Trigonal Cs2Rb2BeAs2 from first principles

Cs2Rb2BeAs2 was derived from Cs2Rb2BeP2 (R-3m) by replacing P by As.

The geometry is from r2SCAN (our DFT code, 500 eV cutoff) under symmetry constraints. Single-point runs followed with the hybrid RS-DDH (VASP). Values from the hybrid HSE06 (our DFT code) and PBEsol (VASP) follow a separate relaxation.

Computing times, on virtual CPUs of a shared AMD EPYC server
Method | k-points | One run
r2SCAN (our DFT code) | 5×5×5 | 46 s on 1 CPU
PBEsol (VASP) | 5×5×5 | not given
RS-DDH (VASP) | 3×3×3 | not given
HSE06 (our DFT code) | 3×3×3 | 53 s on 1 CPU
One run is the wall time to compute the 7-atom cell from scratch, at fixed geometry with those k-points, plus any analysis of its bands, orbitals and charges, which differs between methods. One run of RS-DDH (VASP) leaves out the run for its permittivity. Semilocal runs correct the energies, forces and stresses of HSE06 (our DFT code) for a coarse k-mesh, and a single run's time leaves them out.

RS-DDH is a range-separated dielectric-dependent hybrid on PBE, with a quarter of exact exchange within the Thomas-Fermi range and a share 1/ε∞ beyond it. By the cell's electronic permittivity in r2SCAN, 1/ε∞ is 22.6%. The HSE06 k-mesh is coarse, which can put its gap about 0.05 eV off.

The crystal is trigonal (R-3m). Its primitive cell in extended XYZ format, in Å:
7
Lattice="2.9986 5.1937 0 -2.9986 5.1937 0 0 -3.4625 9.2569" pbc="T T T"
Be 0 0 0
As 0 0 2.074
As 0 6.925 7.183
Rb 0 3.462 1.007
Rb 0 3.462 8.25
Cs 0 0 5.768
Cs 0 6.925 3.489

Property | r2SCAN | HSE06 | PBEsol | RS-DDH
Band gap (eV) | 1.09 | 1.31 | 0.74 | 1.90
Formation energy (eV/atom) | −0.553 | −0.454 | −0.382 | n/a
Volume per atom (Å³) | 41.19 | 41.45 | 39.56 | n/a
Bulk modulus (GPa) | n/a | 14 | 15 | n/a
Harmonic-mean electron mass (m_e) | 0.296 | 0.281 | 0.263 | n/a
Harmonic-mean hole mass (m_e) | 1.48 | 1.37 | 1.25 | n/a
Shear modulus (GPa) | n/a | 5 | 6 | n/a
Debye temperature from elasticity (K) | n/a | 120 | 126 | n/a

In r2SCAN the gap is indirect; the valence edge is mainly As p; the conduction edge is mainly Cs s, Rb s and As s.

At 0 K, r2SCAN finds no imaginary vibration at the zone centre.